Crystal record: V2ZrTiC4 (Pmmm)

V2ZrTiC4 was built from Hf2ZrTiC4 (Pmmm; itself made from HfZrC2 by substitution) by replacing Hf by V.

Method
The geometry is from PBE (VASP, 520 eV cutoff) under symmetry constraints. Values from the machine-learned potential SevenNet-l3i5 follow a separate relaxation.

Computing times, on virtual CPUs of a shared server
Method | k-points | One run
PBE (VASP) | 12×9×6 | 2.1 min on 2 CPUs
SevenNet-l3i5 | n/a | 1.2 s on 1 CPU
One run is the wall time to compute the 8-atom cell from scratch, at fixed geometry with those k-points, plus any analysis of its bands, orbitals and charges, which differs between methods.

The density of states is a broadened average over interpolated bands, and can be 20% or more from the value at the Fermi level itself. The formation energy's elemental references include diamond-cubic C.

Structure
{"space_group": "Pmmm (No. 47)", "abc_angstrom": [3.082, 4.329, 6.202], "angles": [90, 90, 90], "sites": [["C", "2r", 0, 0.5, 0.2359], ["C", "1d", 0.5, 0, 0.5], ["C", "1b", 0.5, 0, 0], ["Ti", "1f", 0.5, 0.5, 0], ["Zr", "1h", 0.5, 0.5, 0.5], ["V", "2q", 0, 0, 0.2359]]}

Properties
Property | Method and value
Formation energy (eV/atom) | PBE gives −0.577, SevenNet-l3i5 gives −0.511
Volume per atom (Å³) | PBE gives 10.34, SevenNet-l3i5 gives 10.38
Bulk modulus (GPa) | SevenNet-l3i5 gives 245
Density of states at E_F (states/eV per atom) | PBE gives 0.44

It has no band gap in PBE, and the states at the Fermi level are mainly V d.

Stability
At 0 K, SevenNet-l3i5 finds it unstable, with imaginary vibration in a supercell of 32 atoms (down to 141i cm⁻¹).